Orthorhombic NiIr from first principles

This crystal was built from Ir (Fm-3m) by replacing 50% of the Ir by Ni in an ordered pattern, then rearranging the Ni and Ir atoms into a pattern of space group Imma.

Structure relaxed by PBE in the program VASP. Also run on that structure: all-electron LDA (FLEUR). Relaxed separately: the machine-learned potential MACE-MPA-0.

Computing times, on virtual CPUs of a shared server
Method | k-points | One run
PBE (VASP) | 9×9×9 | not given
LDA (FLEUR) | 9×9×9 | 21 min on 4 CPUs
MACE-MPA-0 | n/a | under 1 s on 1 CPU
One run is the wall time to compute the 8-atom cell from scratch, at fixed geometry with those k-points, plus any analysis of its bands, orbitals and charges, which differs between methods.

The density of states is a broadened average over interpolated bands, and can be 20% or more from the value at the Fermi level itself. The spins were started parallel, and another order may lie lower.

data_NiIr
_symmetry_space_group_name_H-M 'Imma'
_symmetry_Int_Tables_number 74
_cell_length_a 5.292
_cell_length_b 7.498
_cell_length_c 5.2
_cell_angle_alpha 90
_cell_angle_beta 90
_cell_angle_gamma 90
loop_
_atom_site_label
_atom_site_fract_x
_atom_site_fract_y
_atom_site_fract_z
Ni1 0 0 0
Ni2 0.25 0.25 0.75
Ir1 0.25 0.25 0.25
Ir2 0 0 0.5

At 0 K, MACE-MPA-0 finds no imaginary vibration in a supercell of 64 atoms. In PBE another ordering, of space group R-3m, lies 33 meV/atom lower.

Property | PBE | MACE-MPA-0 | LDA
Formation energy (eV/atom) | 0.052 | 0.063 | n/a
Spin moment per atom (μB) | 0.13 | n/a | 0.00
Volume per atom (Å³) | 12.90 | 12.95 | n/a
Bulk modulus (GPa) | n/a | 283 | n/a
Density of states within 0.4 eV of E_F (states/eV per atom) | 1.61 | n/a | 1.63

It has no band gap in PBE, and the states at the Fermi level are mainly Ni d and Ir d.